Cubic Cs2SrPbCl6 from first principles

This crystal was built from Cs2SrCdCl6 (Fm-3m) by replacing Cd by Pb.

How was it computed?
The geometry is from HSE06 (VASP, 450 eV cutoff) under symmetry constraints. Values from r2SCAN (VASP) and the machine-learned potential PET-MAD-S 1.6+D3(BJ) follow a separate relaxation.

Computing times, on virtual CPUs of a shared Intel Xeon server
Method | k-points | One run
HSE06 (VASP) | 3×3×3 | not given
r2SCAN (VASP) | 4×4×4 | not given
r2SCAN+D3(BJ) (GPAW) | 4×4×4 | 7.3 min on 2 CPUs
TASK (GPAW) | 4×4×4 | 4.4 min on 2 CPUs
DD-RSH-CAM (VASP) | 2×2×2 | not given
HSE06+BSE (VASP) | 4×4×4 | not given
PET-MAD-S 1.6+D3(BJ) | n/a | under 1 s on 1 CPU
One run is the wall time to compute the 10-atom cell from scratch, at fixed geometry with those k-points, plus any analysis of its bands, orbitals and charges, which differs between methods. One run of DD-RSH-CAM (VASP) leaves out the run for its permittivity. Semilocal runs correct the energies, forces and stresses of HSE06 (VASP) for a coarse k-mesh, and a single run's time leaves them out. The time of a method with +BSE in its name includes its semilocal bands and screening, but not the run whose gap it borrows.

A machine-learned potential finds that this structure, once disturbed, distorts and gains at least 14 meV per atom. Spin-orbit coupling is left out of the properties listed below, though the crystal holds Pb.

Where are the atoms?
The crystal is cubic (Fm-3m). Its primitive cell in POSCAR format:
Cs2SrPbCl6
1.0
0 5.7056 5.7056
5.7056 0 5.7056
5.7056 5.7056 0
Cl Sr Pb Cs
6 1 1 2
Direct
0.7504 0.2496 0.2496
0.2496 0.7504 0.7504
0.2496 0.7504 0.2496
0.7504 0.2496 0.7504
0.2496 0.2496 0.7504
0.7504 0.7504 0.2496
0 0 0
0.5 0.5 0.5
0.25 0.25 0.25
0.75 0.75 0.75

What does the calculation predict?
Band gap (eV): HSE06 gives 5.31, r2SCAN gives 4.79
Formation energy (eV/atom): HSE06 gives −2.007, r2SCAN gives −2.173, PET-MAD-S 1.6+D3(BJ) gives −2.253
Volume per atom (Å³): HSE06 gives 37.15, r2SCAN gives 36.58, PET-MAD-S 1.6+D3(BJ) gives 35.98
Harmonic-mean electron mass (m_e): r2SCAN gives 0.611

In HSE06 the gap is direct. The hybrid DD-RSH-CAM in the program VASP disagrees on the band gap, giving 6.81 eV. TASK in the program GPAW disagrees on the harmonic-mean electron mass, giving 0.781 m_e. Excitons were added by the Bethe-Salpeter equation (HSE06+BSE, in VASP), on PBEsol bands moved rigidly to the gap of HSE06. In tests, such excitons' binding energies lay up to 35% above those of published calculations. The ions are held still. In a polar crystal their screening weakens the real binding, at times severalfold if it is well under 1 eV. The equation's k-mesh and limited bands can put its refractive index 5% off, or 10% near the absorption edge. HSE06's gap is often 1 to 3 eV too narrow in a wide-gap crystal, and about 1 eV in a thin film, which puts the excitons too low by as much, and an index up to 15% too high. In HSE06+BSE, the lowest direct exciton's binding energy is 0.82 eV, the lowest bright exciton's energy is 4.49 eV and the mean refractive index at 589 nm is 1.88. The binding energy counts from the smallest direct gap, and that exciton is bright.

What is known of its stability?
At 0 K, PBEsol in the program VASP finds it unstable, with imaginary vibration at the zone centre (down to 53i cm⁻¹).